Relaxed structures: K5LiSb2

In K5LiSb2, a fraction x of the Sb atoms was replaced by As. Every composition used one cell of 8 atoms with 2 of these sites, and the atoms and the lattice relaxed.

K5LiSb2 (R-3m), relaxed in PBEsol (GPAW):
{"group": "R-3m", "cell": {"a": 5.921, "c": 29.024}, "sites": [["K", "3a", 0, 0, 0], ["K", "6c", 0, 0, 0.1266], ["K", "6c", 0, 0, 0.2837], ["Li", "3b", 0, 0, 0.5], ["Sb", "6c", 0, 0, 0.4094]]}

K5LiSb2 (R-3m), relaxed in optB86b-vdW (VASP):
{"group": "R-3m", "cell": {"a": 5.943, "c": 29.001}, "sites": [["K", "3a", 0, 0, 0], ["K", "6c", 0, 0, 0.1278], ["K", "6c", 0, 0, 0.2837], ["Li", "3b", 0, 0, 0.5], ["Sb", "6c", 0, 0, 0.4095]]}

K5LiSb2 (R-3m), relaxed in BEEF-vdW (VASP):
{"group": "R-3m", "cell": {"a": 6.098, "c": 29.597}, "sites": [["K", "3a", 0, 0, 0], ["K", "6c", 0, 0, 0.1287], ["K", "6c", 0, 0, 0.2831], ["Li", "3b", 0, 0, 0.5], ["Sb", "6c", 0, 0, 0.4107]]}

K5LiSb2 (R-3m), relaxed in r2SCAN (GPAW):
{"group": "R-3m", "cell": {"a": 5.974, "c": 29.22}, "sites": [["K", "3a", 0, 0, 0], ["K", "6c", 0, 0, 0.1269], ["K", "6c", 0, 0, 0.2843], ["Li", "3b", 0, 0, 0.5], ["Sb", "6c", 0, 0, 0.41]]}

K5LiSb2 (R-3m), relaxed in HSE03 (VASP):
{"group": "R-3m", "cell": {"a": 6.01, "c": 29.389}, "sites": [["K", "3a", 0, 0, 0], ["K", "6c", 0, 0, 0.1268], ["K", "6c", 0, 0, 0.2838], ["Li", "3b", 0, 0, 0.5], ["Sb", "6c", 0, 0, 0.4103]]}

K5LiSb2 (R-3m), relaxed in HSE06 (VASP):
{"group": "R-3m", "cell": {"a": 6.003, "c": 29.35}, "sites": [["K", "3a", 0, 0, 0], ["K", "6c", 0, 0, 0.1268], ["K", "6c", 0, 0, 0.2839], ["Li", "3b", 0, 0, 0.5], ["Sb", "6c", 0, 0, 0.4103]]}

K5LiSb2 (R-3m), relaxed in WC (SIESTA):
{"group": "R-3m", "cell": {"a": 5.948, "c": 29.18}, "sites": [["K", "3a", 0, 0, 0], ["K", "6c", 0, 0, 0.1266], ["K", "6c", 0, 0, 0.2837], ["Li", "3b", 0, 0, 0.5], ["Sb", "6c", 0, 0, 0.4091]]}

K5LiSbAs (R3m), relaxed in optB86b-vdW (VASP):
{"group": "R3m", "cell": {"a": 5.818, "c": 28.21}, "sites": [["As", "3a", 0, 0, 0.4087], ["K", "3a", 0, 0, 0.0011], ["K", "3a", 0, 0, 0.1286], ["K", "3a", 0, 0, 0.2872], ["K", "3a", 0, 0, 0.7196], ["K", "3a", 0, 0, 0.8717], ["Li", "3a", 0, 0, 0.4946], ["Sb", "3a", 0, 0, 0.5885]]}

K5LiSbAs (R3m), relaxed in BEEF-vdW (VASP):
{"group": "R3m", "cell": {"a": 5.974, "c": 28.797}, "sites": [["As", "3a", 0, 0, 0.5904], ["K", "3a", 0, 0, 0.1287], ["K", "3a", 0, 0, 0.2799], ["K", "3a", 0, 0, 0.7134], ["K", "3a", 0, 0, 0.87], ["K", "3a", 0, 0, 0.9985], ["Li", "3a", 0, 0, 0.5059], ["Sb", "3a", 0, 0, 0.4131]]}

K5LiSbAs (R3m), relaxed in r2SCAN (GPAW):
{"group": "R3m", "cell": {"a": 5.842, "c": 28.39}, "sites": [["As", "3a", 0, 0, 0.4094], ["K", "3a", 0, 0, 0.0009], ["K", "3a", 0, 0, 0.1276], ["K", "3a", 0, 0, 0.2879], ["K", "3a", 0, 0, 0.719], ["K", "3a", 0, 0, 0.8724], ["Li", "3a", 0, 0, 0.4947], ["Sb", "3a", 0, 0, 0.5881]]}

K5LiSbAs (R3m), relaxed in HSE03 (VASP):
{"group": "R3m", "cell": {"a": 5.88, "c": 28.553}, "sites": [["As", "3a", 0, 0, 0.5904], ["K", "3a", 0, 0, 0.1274], ["K", "3a", 0, 0, 0.2805], ["K", "3a", 0, 0, 0.7126], ["K", "3a", 0, 0, 0.8722], ["K", "3a", 0, 0, 0.9989], ["Li", "3a", 0, 0, 0.5056], ["Sb", "3a", 0, 0, 0.4124]]}

K5LiSbAs (R3m), relaxed in WC (SIESTA):
{"group": "R3m", "cell": {"a": 5.823, "c": 28.418}, "sites": [["As", "3a", 0, 0, 0.5917], ["K", "3a", 0, 0, 0.127], ["K", "3a", 0, 0, 0.2805], ["K", "3a", 0, 0, 0.7128], ["K", "3a", 0, 0, 0.8727], ["K", "3a", 0, 0, 0.999], ["Li", "3a", 0, 0, 0.5053], ["Sb", "3a", 0, 0, 0.411]]}

K5LiAs2 (R-3m), relaxed in optB86b-vdW (VASP):
{"group": "R-3m", "cell": {"a": 5.678, "c": 27.427}, "sites": [["As", "6c", 0, 0, 0.4108], ["K", "3a", 0, 0, 0], ["K", "6c", 0, 0, 0.1284], ["K", "6c", 0, 0, 0.2834], ["Li", "3b", 0, 0, 0.5]]}

K5LiAs2 (R-3m), relaxed in r2SCAN (GPAW):
{"group": "R-3m", "cell": {"a": 5.696, "c": 27.58}, "sites": [["As", "6c", 0, 0, 0.4113], ["K", "3a", 0, 0, 0], ["K", "6c", 0, 0, 0.1276], ["K", "6c", 0, 0, 0.2839], ["Li", "3b", 0, 0, 0.5]]}

K5LiAs2 (R-3m), relaxed in HSE03 (VASP):
{"group": "R-3m", "cell": {"a": 5.732, "c": 27.746}, "sites": [["As", "6c", 0, 0, 0.4117], ["K", "3a", 0, 0, 0], ["K", "6c", 0, 0, 0.1277], ["K", "6c", 0, 0, 0.2834], ["Li", "3b", 0, 0, 0.5]]}

K5LiAs2 (R-3m), relaxed in HSE06 (VASP):
{"group": "R-3m", "cell": {"a": 5.724, "c": 27.706}, "sites": [["As", "6c", 0, 0, 0.4117], ["K", "3a", 0, 0, 0], ["K", "6c", 0, 0, 0.1277], ["K", "6c", 0, 0, 0.2835], ["Li", "3b", 0, 0, 0.5]]}

K5LiAs2 (R-3m), relaxed in WC (SIESTA):
{"group": "R-3m", "cell": {"a": 5.681, "c": 27.679}, "sites": [["As", "6c", 0, 0, 0.4103], ["K", "3a", 0, 0, 0], ["K", "6c", 0, 0, 0.1269], ["K", "6c", 0, 0, 0.2833], ["Li", "3b", 0, 0, 0.5]]}
